Relaxed structures: SnGe4Si

Films of SnGe4Si with (010) faces were cut to different thicknesses. Hydrogen caps every broken bond. Indices refer to the conventional cell of the ordered crystal (Imm2). On the tetragonal axes of the simpler crystal in which Si and Ge aren't told apart, (010) is of the type {100}. The in-plane lattice was held at the bulk's, and all atoms relaxed.

The (010) surface of SnGe4Si (Imm2), 4.1 Å film, hydrogen-capped, relaxed in PBEsol (GPAW):
24
Lattice="17.3325 0 0 0 4.089 0 0 0 17.8527" pbc="T T F"
H 3.885 2.044 6.441
H 0.482 0 6.608
H 15.357 2.044 6.645
H 6.331 0 6.729
H 12.24 0 6.703
H 9.515 2.044 6.755
Ge 1.368 0 7.893
Si 13.131 0 7.92
Sn 2.928 2.044 7.875
Ge 14.436 2.044 7.908
Ge 7.235 0 8.005
Ge 8.589 2.044 8.015
Ge 17.255 0 9.838
Ge 15.901 2.044 9.848
Ge 5.769 0 9.945
Si 4.465 2.044 9.932
Sn 11.594 0 9.977
Ge 10.034 2.044 9.96
H 0.849 0 11.097
H 3.573 2.044 11.149
H 14.997 2.044 11.124
H 6.691 0 11.208
H 9.148 2.044 11.245
H 12.552 0 11.411

The (010) surface of SnGe4Si (Imm2), 6.2 Å film, hydrogen-capped, relaxed in PBEsol (GPAW):
30
Lattice="17.3325 0 0 0 4.089 0 0 0 19.9047" pbc="T T F"
H 3.811 2.044 6.439
H 12.312 0 6.638
H 0.422 0 6.704
H 6.318 0 6.71
H 9.513 2.044 6.71
H 15.444 2.044 6.719
Si 13.156 0 7.89
Sn 2.898 2.044 7.905
Ge 14.463 2.044 7.94
Ge 1.333 0 7.974
Ge 7.236 0 7.978
Ge 8.595 2.044 7.978
Ge 5.795 0 9.952
Sn 11.61 0 9.952
Ge 17.245 0 9.952
Si 4.462 2.044 9.952
Ge 10.021 2.044 9.952
Ge 15.854 2.044 9.952
Ge 1.333 0 11.93
Ge 7.236 0 11.926
Ge 8.595 2.044 11.927
Si 13.156 0 12.015
Sn 2.898 2.044 11.999
Ge 14.463 2.044 11.965
H 0.422 0 13.201
H 6.318 0 13.195
H 9.513 2.044 13.195
H 15.444 2.044 13.186
H 12.312 0 13.266
H 3.811 2.044 13.465

The (010) surface of SnGe4Si (Imm2), 8.2 Å film, hydrogen-capped, relaxed in PBEsol (GPAW):
36
Lattice="17.3325 0 0 0 4.089 0 0 0 21.9567" pbc="T T F"
H 3.768 2.044 6.4
H 12.356 0 6.627
H 0.378 0 6.73
H 6.321 0 6.712
H 9.528 2.044 6.728
H 15.472 2.044 6.753
Si 13.176 0 7.895
Sn 2.878 2.044 7.882
Ge 1.315 0 7.983
Ge 7.24 0 7.981
Ge 8.596 2.044 7.987
Ge 14.483 2.044 7.968
Ge 5.787 0 9.949
Sn 11.608 0 9.944
Si 4.452 2.044 9.921
Ge 17.26 0 9.992
Ge 10.013 2.044 9.972
Ge 15.863 2.044 9.995
Ge 1.347 0 11.985
Ge 7.196 0 11.961
Si 13.119 0 12.036
Sn 2.942 2.044 12.012
Ge 8.594 2.044 11.965
Ge 14.453 2.044 12.008
Ge 5.816 0 13.989
Ge 17.262 0 13.97
Ge 9.982 2.044 13.974
Ge 15.906 2.044 13.976
Sn 11.545 0 14.075
Si 4.509 2.044 14.062
H 0.862 0 15.228
H 6.806 0 15.204
H 9.045 2.044 15.227
H 14.987 2.044 15.245
H 3.69 2.044 15.33
H 12.434 0 15.556
